Relaxed structures: Ta3Nb3As3Sb2P

Hydrostatic pressure was applied to Ta3Nb3As3Sb2P. The atoms and the lattice relaxed at each pressure.

Ta3Nb3As3Sb2P (C2), relaxed in vdW-DF2 (VASP):
{"group": "C2", "cell": {"a": 5.137, "b": 12.294, "c": 8.092, "beta": 108.43}, "sites": [["As", "2a", 0, 0.7532, 0], ["As", "4c", 0.1756, 0.2472, 0.3367], ["Nb", "2a", 0, 0.1787, 0], ["Nb", "4c", 0.1873, 0.6673, 0.34], ["P", "2b", 0, 0.9976, 0.5], ["Sb", "4c", 0.1656, 0.5005, 0.8416], ["Ta", "2b", 0, 0.4139, 0.5], ["Ta", "4c", 0.1498, 0.9112, 0.81]]}

Ta3Nb3As3Sb2P (C2), relaxed in HISS (our DFT code):
{"group": "C2", "cell": {"a": 4.955, "b": 11.761, "c": 7.799, "beta": 108.22}, "sites": [["As", "2a", 0, 0.7522, 0], ["As", "4c", 0.1759, 0.2468, 0.3369], ["Nb", "2a", 0, 0.1784, 0], ["Nb", "4c", 0.1855, 0.6677, 0.339], ["P", "2b", 0, 0.998, 0.5], ["Sb", "4c", 0.1658, 0.5004, 0.8412], ["Ta", "2b", 0, 0.4142, 0.5], ["Ta", "4c", 0.152, 0.9115, 0.8133]]}

Ta3Nb3As3Sb2P (C2), at 2 GPa, relaxed in r2SCAN (our DFT code):
{"group": "C2", "cell": {"a": 4.977, "b": 11.819, "c": 7.829, "beta": 108.14}, "sites": [["As", "2b", 0, 0.419, 0.5], ["As", "4c", 0.1757, 0.9137, 0.8369], ["Nb", "2b", 0, 0.8451, 0.5], ["Nb", "4c", 0.1857, 0.3344, 0.8391], ["P", "2a", 0, 0.6645, 0], ["Sb", "4c", 0.1654, 0.1668, 0.3414], ["Ta", "2a", 0, 0.0809, 0], ["Ta", "4c", 0.1509, 0.5781, 0.3126]]}

Ta3Nb3As3Sb2P (C2), at 2 GPa, relaxed in PBEsol (our DFT code):
{"group": "C2", "cell": {"a": 4.952, "b": 11.668, "c": 7.788, "beta": 108.1}, "sites": [["As", "2b", 0, 0.4183, 0.5], ["As", "4c", 0.1769, 0.913, 0.8371], ["Nb", "2b", 0, 0.8455, 0.5], ["Nb", "4c", 0.1864, 0.3347, 0.8388], ["P", "2a", 0, 0.6648, 0], ["Sb", "4c", 0.1648, 0.1666, 0.342], ["Ta", "2a", 0, 0.0815, 0], ["Ta", "4c", 0.1498, 0.5786, 0.3122]]}

Ta3Nb3As3Sb2P (C2), at 2 GPa, relaxed in r2SCAN+SOC (our DFT code):
{"group": "C2", "cell": {"a": 4.976, "b": 11.823, "c": 7.827, "beta": 108.15}, "sites": [["As", "2b", 0, 0.419, 0.5], ["As", "4c", 0.1758, 0.9138, 0.8369], ["Nb", "2b", 0, 0.8451, 0.5], ["Nb", "4c", 0.1858, 0.3343, 0.8391], ["P", "2a", 0, 0.6645, 0], ["Sb", "4c", 0.1655, 0.1668, 0.3415], ["Ta", "2a", 0, 0.081, 0], ["Ta", "4c", 0.151, 0.5782, 0.3125]]}

Ta3Nb3As3Sb2P (C2), at 2 GPa, relaxed in HSE06 (our DFT code):
{"group": "C2", "cell": {"a": 4.958, "b": 11.727, "c": 7.801, "beta": 108.17}, "sites": [["As", "2a", 0, 0.7519, 0], ["As", "4c", 0.1762, 0.2465, 0.337], ["Nb", "2a", 0, 0.1784, 0], ["Nb", "4c", 0.1858, 0.6678, 0.3389], ["P", "2b", 0, 0.9982, 0.5], ["Sb", "4c", 0.1654, 0.5003, 0.8414], ["Ta", "2b", 0, 0.4145, 0.5], ["Ta", "4c", 0.1512, 0.9118, 0.813]]}

Ta3Nb3As3Sb2P (C2), at 2 GPa, relaxed in HISS (our DFT code):
{"group": "C2", "cell": {"a": 4.941, "b": 11.702, "c": 7.775, "beta": 108.2}, "sites": [["As", "2a", 0, 0.752, 0], ["As", "4c", 0.1761, 0.2467, 0.337], ["Nb", "2a", 0, 0.1784, 0], ["Nb", "4c", 0.1855, 0.6677, 0.3389], ["P", "2b", 0, 0.9981, 0.5], ["Sb", "4c", 0.1657, 0.5003, 0.8413], ["Ta", "2b", 0, 0.4144, 0.5], ["Ta", "4c", 0.1517, 0.9116, 0.8133]]}

Ta3Nb3As3Sb2P (C2), at 4 GPa, relaxed in r2SCAN (our DFT code):
{"group": "C2", "cell": {"a": 4.962, "b": 11.757, "c": 7.804, "beta": 108.11}, "sites": [["As", "2b", 0, 0.4188, 0.5], ["As", "4c", 0.1759, 0.9136, 0.837], ["Nb", "2b", 0, 0.8452, 0.5], ["Nb", "4c", 0.1857, 0.3345, 0.839], ["P", "2a", 0, 0.6645, 0], ["Sb", "4c", 0.1652, 0.1667, 0.3416], ["Ta", "2a", 0, 0.0811, 0], ["Ta", "4c", 0.1507, 0.5783, 0.3126]]}

Ta3Nb3As3Sb2P (C2), at 4 GPa, relaxed in PBEsol (our DFT code):
{"group": "C2", "cell": {"a": 4.937, "b": 11.606, "c": 7.764, "beta": 108.06}, "sites": [["As", "2b", 0, 0.4182, 0.5], ["As", "4c", 0.177, 0.9128, 0.8371], ["Nb", "2b", 0, 0.8455, 0.5], ["Nb", "4c", 0.1864, 0.3348, 0.8387], ["P", "2a", 0, 0.6648, 0], ["Sb", "4c", 0.1646, 0.1665, 0.3421], ["Ta", "2a", 0, 0.0817, 0], ["Ta", "4c", 0.1495, 0.5787, 0.3122]]}

Ta3Nb3As3Sb2P (C2), at 4 GPa, relaxed in r2SCAN+SOC (our DFT code):
{"group": "C2", "cell": {"a": 4.961, "b": 11.758, "c": 7.802, "beta": 108.11}, "sites": [["As", "2a", 0, 0.7522, 0], ["As", "4c", 0.176, 0.2469, 0.337], ["Nb", "2a", 0, 0.1785, 0], ["Nb", "4c", 0.1857, 0.6677, 0.339], ["P", "2b", 0, 0.9979, 0.5], ["Sb", "4c", 0.1653, 0.5001, 0.8416], ["Ta", "2b", 0, 0.4145, 0.5], ["Ta", "4c", 0.1507, 0.9116, 0.8125]]}

Ta3Nb3As3Sb2P (C2), at 4 GPa, relaxed in HSE06 (our DFT code):
{"group": "C2", "cell": {"a": 4.944, "b": 11.668, "c": 7.778, "beta": 108.14}, "sites": [["As", "2a", 0, 0.7517, 0], ["As", "4c", 0.1764, 0.2464, 0.337], ["Nb", "2a", 0, 0.1785, 0], ["Nb", "4c", 0.1858, 0.6679, 0.3388], ["P", "2b", 0, 0.9982, 0.5], ["Sb", "4c", 0.1652, 0.5002, 0.8416], ["Ta", "2b", 0, 0.4147, 0.5], ["Ta", "4c", 0.151, 0.9119, 0.8131]]}

Ta3Nb3As3Sb2P (C2), at 4 GPa, relaxed in HISS (our DFT code):
{"group": "C2", "cell": {"a": 4.927, "b": 11.646, "c": 7.753, "beta": 108.18}, "sites": [["As", "2b", 0, 0.4185, 0.5], ["As", "4c", 0.1762, 0.9132, 0.837], ["Nb", "2b", 0, 0.8451, 0.5], ["Nb", "4c", 0.1855, 0.3344, 0.8388], ["P", "2a", 0, 0.6648, 0], ["Sb", "4c", 0.1656, 0.1669, 0.3415], ["Ta", "2a", 0, 0.0812, 0], ["Ta", "4c", 0.1515, 0.5784, 0.3133]]}

Ta3Nb3As3Sb2P (C2), at 6 GPa, relaxed in r2SCAN (our DFT code):
{"group": "C2", "cell": {"a": 4.948, "b": 11.697, "c": 7.78, "beta": 108.08}, "sites": [["As", "2b", 0, 0.4186, 0.5], ["As", "4c", 0.1761, 0.9134, 0.837], ["Nb", "2b", 0, 0.8452, 0.5], ["Nb", "4c", 0.1857, 0.3345, 0.8389], ["P", "2a", 0, 0.6646, 0], ["Sb", "4c", 0.1651, 0.1666, 0.3417], ["Ta", "2a", 0, 0.0813, 0], ["Ta", "4c", 0.1505, 0.5784, 0.3126]]}

Ta3Nb3As3Sb2P (C2), at 6 GPa, relaxed in PBEsol (our DFT code):
{"group": "C2", "cell": {"a": 4.924, "b": 11.546, "c": 7.742, "beta": 108.02}, "sites": [["As", "2a", 0, 0.7513, 0], ["As", "4c", 0.1772, 0.246, 0.3372], ["Nb", "2a", 0, 0.1789, 0], ["Nb", "4c", 0.1864, 0.6682, 0.3386], ["P", "2b", 0, 0.9982, 0.5], ["Sb", "4c", 0.1644, 0.4997, 0.8423], ["Ta", "2b", 0, 0.4152, 0.5], ["Ta", "4c", 0.1492, 0.9122, 0.8122]]}

Ta3Nb3As3Sb2P (C2), at 6 GPa, relaxed in vdW-DF2 (VASP):
{"group": "C2", "cell": {"a": 5.077, "b": 12.045, "c": 7.992, "beta": 108.32}, "sites": [["As", "2a", 0, 0.7525, 0], ["As", "4c", 0.1762, 0.2466, 0.3369], ["Nb", "2a", 0, 0.1788, 0], ["Nb", "4c", 0.187, 0.6674, 0.3394], ["P", "2b", 0, 0.998, 0.5], ["Sb", "4c", 0.1652, 0.5003, 0.8421], ["Ta", "2b", 0, 0.4146, 0.5], ["Ta", "4c", 0.1492, 0.9116, 0.8105]]}

Ta3Nb3As3Sb2P (C2), at 6 GPa, relaxed in r2SCAN+SOC (our DFT code):
{"group": "C2", "cell": {"a": 4.947, "b": 11.697, "c": 7.778, "beta": 108.07}, "sites": [["As", "2b", 0, 0.4186, 0.5], ["As", "4c", 0.1761, 0.9134, 0.837], ["Nb", "2b", 0, 0.8452, 0.5], ["Nb", "4c", 0.1857, 0.3344, 0.8389], ["P", "2a", 0, 0.6646, 0], ["Sb", "4c", 0.1652, 0.1666, 0.3417], ["Ta", "2a", 0, 0.0814, 0], ["Ta", "4c", 0.1505, 0.5784, 0.3125]]}

Ta3Nb3As3Sb2P (C2), at 6 GPa, relaxed in HSE06 (our DFT code):
{"group": "C2", "cell": {"a": 4.93, "b": 11.611, "c": 7.755, "beta": 108.11}, "sites": [["As", "2b", 0, 0.4182, 0.5], ["As", "4c", 0.1766, 0.9129, 0.8371], ["Nb", "2b", 0, 0.8452, 0.5], ["Nb", "4c", 0.1857, 0.3346, 0.8387], ["P", "2a", 0, 0.6649, 0], ["Sb", "4c", 0.1651, 0.1668, 0.3417], ["Ta", "2a", 0, 0.0815, 0], ["Ta", "4c", 0.1507, 0.5787, 0.3131]]}

Ta3Nb3As3Sb2P (C2), at 6 GPa, relaxed in HISS (our DFT code):
{"group": "C2", "cell": {"a": 4.914, "b": 11.593, "c": 7.731, "beta": 108.15}, "sites": [["As", "2a", 0, 0.7517, 0], ["As", "4c", 0.1764, 0.2464, 0.3371], ["Nb", "2a", 0, 0.1785, 0], ["Nb", "4c", 0.1855, 0.6678, 0.3387], ["P", "2b", 0, 0.9982, 0.5], ["Sb", "4c", 0.1654, 0.5002, 0.8416], ["Ta", "2b", 0, 0.4147, 0.5], ["Ta", "4c", 0.1513, 0.9119, 0.8133]]}
